Relaxed structures: InAl2PAs2

A uniaxial stress strained InAl2PAs2 along [110]. Positive strain is tensile. Indices refer to the conventional cell of the ordered crystal (I-4m2). The atoms and the rest of the lattice relaxed, so that the only stress is the imposed one.

InAl2PAs2 (I-4m2), relaxed in TM (VASP):
{"group": "I-4m2", "cell": {"a": 4.043, "c": 17.177}, "sites": [["Al", "4e", 0, 0, 0.1747], ["As", "4f", 0, 0.5, 0.5949], ["In", "2b", 0, 0, 0.5], ["P", "2c", 0, 0.5, 0.25]]}

InAl2PAs2 (I-4m2), -1% uniaxial strain along [110], relaxed in r2SCAN (VASP):
{"group": "F222", "cell": {"a": 5.684, "b": 5.761, "c": 17.316}, "sites": [["Al", "8g", 0, 0, 0.1743], ["As", "8h", 0.25, 0.25, 0.5945], ["In", "4b", 0, 0, 0.5], ["P", "4c", 0.25, 0.25, 0.25]]}

InAl2PAs2 (I-4m2), -1% uniaxial strain along [110], relaxed in PBEsol (VASP):
{"group": "F222", "cell": {"a": 5.686, "b": 5.763, "c": 17.261}, "sites": [["Al", "8g", 0, 0, 0.1744], ["As", "8h", 0.25, 0.25, 0.5942], ["In", "4b", 0, 0, 0.5], ["P", "4c", 0.25, 0.25, 0.25]]}

InAl2PAs2 (I-4m2), -1% uniaxial strain along [110], relaxed in LDA (GPAW):
{"group": "F222", "cell": {"a": 5.638, "b": 5.714, "c": 17.097}, "sites": [["Al", "8g", 0, 0, 0.174], ["As", "8h", 0.25, 0.25, 0.5937], ["In", "4b", 0, 0, 0.5], ["P", "4c", 0.25, 0.25, 0.25]]}

InAl2PAs2 (I-4m2), -1% uniaxial strain along [110], relaxed in TM (VASP):
{"group": "F222", "cell": {"a": 5.66, "b": 5.738, "c": 17.241}, "sites": [["Al", "8g", 0, 0, 0.1746], ["As", "8h", 0.25, 0.25, 0.5948], ["In", "4b", 0, 0, 0.5], ["P", "4c", 0.25, 0.25, 0.25]]}

InAl2PAs2 (I-4m2), -2% uniaxial strain along [110], relaxed in r2SCAN (VASP):
{"group": "F222", "cell": {"a": 5.627, "b": 5.78, "c": 17.378}, "sites": [["Al", "8g", 0, 0, 0.1742], ["As", "8h", 0.25, 0.25, 0.5945], ["In", "4b", 0, 0, 0.5], ["P", "4c", 0.25, 0.25, 0.25]]}

InAl2PAs2 (I-4m2), -2% uniaxial strain along [110], relaxed in PBEsol (VASP):
{"group": "F222", "cell": {"a": 5.629, "b": 5.783, "c": 17.326}, "sites": [["Al", "8g", 0, 0, 0.1743], ["As", "8h", 0.25, 0.25, 0.5942], ["In", "4b", 0, 0, 0.5], ["P", "4c", 0.25, 0.25, 0.25]]}

InAl2PAs2 (I-4m2), -2% uniaxial strain along [110], relaxed in LDA (GPAW):
{"group": "F222", "cell": {"a": 5.581, "b": 5.734, "c": 17.162}, "sites": [["Al", "8g", 0, 0, 0.174], ["As", "8h", 0.25, 0.25, 0.5937], ["In", "4b", 0, 0, 0.5], ["P", "4c", 0.25, 0.25, 0.25]]}

InAl2PAs2 (I-4m2), -2% uniaxial strain along [110], relaxed in TM (VASP):
{"group": "F222", "cell": {"a": 5.603, "b": 5.758, "c": 17.307}, "sites": [["Al", "8g", 0, 0, 0.1746], ["As", "8h", 0.25, 0.25, 0.5948], ["In", "4b", 0, 0, 0.5], ["P", "4c", 0.25, 0.25, 0.25]]}

InAl2PAs2 (I-4m2), -3% uniaxial strain along [110], relaxed in r2SCAN (VASP):
{"group": "F222", "cell": {"a": 5.569, "b": 5.801, "c": 17.441}, "sites": [["Al", "8g", 0, 0, 0.1742], ["As", "8h", 0.25, 0.25, 0.5944], ["In", "4b", 0, 0, 0.5], ["P", "4c", 0.25, 0.25, 0.25]]}

InAl2PAs2 (I-4m2), -3% uniaxial strain along [110], relaxed in PBEsol (VASP):
{"group": "F222", "cell": {"a": 5.571, "b": 5.803, "c": 17.393}, "sites": [["Al", "8g", 0, 0, 0.1743], ["As", "8h", 0.25, 0.25, 0.5941], ["In", "4b", 0, 0, 0.5], ["P", "4c", 0.25, 0.25, 0.25]]}

InAl2PAs2 (I-4m2), -3% uniaxial strain along [110], relaxed in LDA (GPAW):
{"group": "F222", "cell": {"a": 5.525, "b": 5.754, "c": 17.229}, "sites": [["Al", "8g", 0, 0, 0.1739], ["As", "8h", 0.25, 0.25, 0.5936], ["In", "4b", 0, 0, 0.5], ["P", "4c", 0.25, 0.25, 0.25]]}

InAl2PAs2 (I-4m2), -3% uniaxial strain along [110], relaxed in TM (VASP):
{"group": "F222", "cell": {"a": 5.546, "b": 5.78, "c": 17.374}, "sites": [["Al", "8g", 0, 0, 0.1745], ["As", "8h", 0.25, 0.25, 0.5947], ["In", "4b", 0, 0, 0.5], ["P", "4c", 0.25, 0.25, 0.25]]}

InAl2PAs2 (I-4m2), -3% uniaxial strain along [110], other dimensions held, relaxed in r2SCAN (VASP):
{"group": "F222", "cell": {"a": 5.569, "b": 5.742, "c": 17.256}, "sites": [["Al", "8g", 0, 0, 0.1743], ["As", "8h", 0.25, 0.25, 0.5945], ["In", "4b", 0, 0, 0.5], ["P", "4c", 0.25, 0.25, 0.25]]}

InAl2PAs2 (I-4m2), -3% uniaxial strain along [110], other dimensions held, relaxed in PBEsol (VASP):
{"group": "F222", "cell": {"a": 5.571, "b": 5.743, "c": 17.197}, "sites": [["Al", "8g", 0, 0, 0.1744], ["As", "8h", 0.25, 0.25, 0.5943], ["In", "4b", 0, 0, 0.5], ["P", "4c", 0.25, 0.25, 0.25]]}

InAl2PAs2 (I-4m2), -3% uniaxial strain along [110], other dimensions held, relaxed in LDA (GPAW):
{"group": "F222", "cell": {"a": 5.525, "b": 5.695, "c": 17.033}, "sites": [["Al", "8g", 0, 0, 0.174], ["As", "8h", 0.25, 0.25, 0.5938], ["In", "4b", 0, 0, 0.5], ["P", "4c", 0.25, 0.25, 0.25]]}

InAl2PAs2 (I-4m2), -3% uniaxial strain along [110], other dimensions held, relaxed in TM (VASP):
{"group": "F222", "cell": {"a": 5.546, "b": 5.717, "c": 17.177}, "sites": [["Al", "8g", 0, 0, 0.1746], ["As", "8h", 0.25, 0.25, 0.5948], ["In", "4b", 0, 0, 0.5], ["P", "4c", 0.25, 0.25, 0.25]]}
